Relaxed structures: Ti4CdAlC2

Biaxial strain was applied to Ti4CdAlC2 in the (10-10) plane. Positive strain is tensile. The atoms and the rest of the lattice relaxed, so that the only stress is the imposed one.

Ti4CdAlC2 (P-6m2), -1.6% biaxial strain in the (10-10) plane, relaxed in PBEsol (VASP):
{"group": "Amm2", "cell": {"a": 13.775, "b": 3.001, "c": 5.324}, "sites": [["Al", "2a", 0, 0, 0.3285], ["C", "4c", 0.2441, 0, 0.6664], ["Cd", "2b", 0.5, 0, 0.0057], ["Ti", "4c", 0.1614, 0, 0.9991], ["Ti", "4c", 0.325, 0, 0.334]]}

Ti4CdAlC2 (P-6m2), -0.8% biaxial strain in the (10-10) plane, relaxed in PBEsol (VASP):
{"group": "Amm2", "cell": {"a": 13.887, "b": 3.026, "c": 5.304}, "sites": [["Al", "2a", 0, 0, 0.331], ["C", "4c", 0.2439, 0, 0.6665], ["Cd", "2b", 0.5, 0, 0.003], ["Ti", "4c", 0.1617, 0, 0.9995], ["Ti", "4c", 0.3243, 0, 0.3336]]}

Ti4CdAlC2 (P-6m2), +0.8% biaxial strain in the (10-10) plane, relaxed in PBEsol (VASP):
{"group": "Amm2", "cell": {"a": 14.111, "b": 3.074, "c": 5.263}, "sites": [["Al", "2a", 0, 0, 0.6644], ["C", "4c", 0.2434, 0, 0.3332], ["Cd", "2b", 0.5, 0, 0.003], ["Ti", "4c", 0.1623, 0, 0.9995], ["Ti", "4c", 0.3228, 0, 0.6669]]}

Ti4CdAlC2 (P-6m2), +1.6% biaxial strain in the (10-10) plane, relaxed in PBEsol (VASP) (doubtful):
{"group": "Amm2", "cell": {"a": 14.223, "b": 3.099, "c": 5.245}, "sites": [["Al", "2a", 0, 0, 0.3378], ["C", "4c", 0.2432, 0, 0.667], ["Cd", "2b", 0.5, 0, 0.9939], ["Ti", "4c", 0.1626, 0, 0.001], ["Ti", "4c", 0.322, 0, 0.3329]]}

Ti4CdAlC2 (P-6m2), +1.6% biaxial strain in the (10-10) plane, other dimensions held, relaxed in PBEsol (VASP):
{"group": "Amm2", "cell": {"a": 14.223, "b": 3.099, "c": 5.283}, "sites": [["Al", "2a", 0, 0, 0.3362], ["C", "4c", 0.2432, 0, 0.6669], ["Cd", "2b", 0.5, 0, 0.9961], ["Ti", "4c", 0.1627, 0, 0.0006], ["Ti", "4c", 0.3218, 0, 0.333]]}
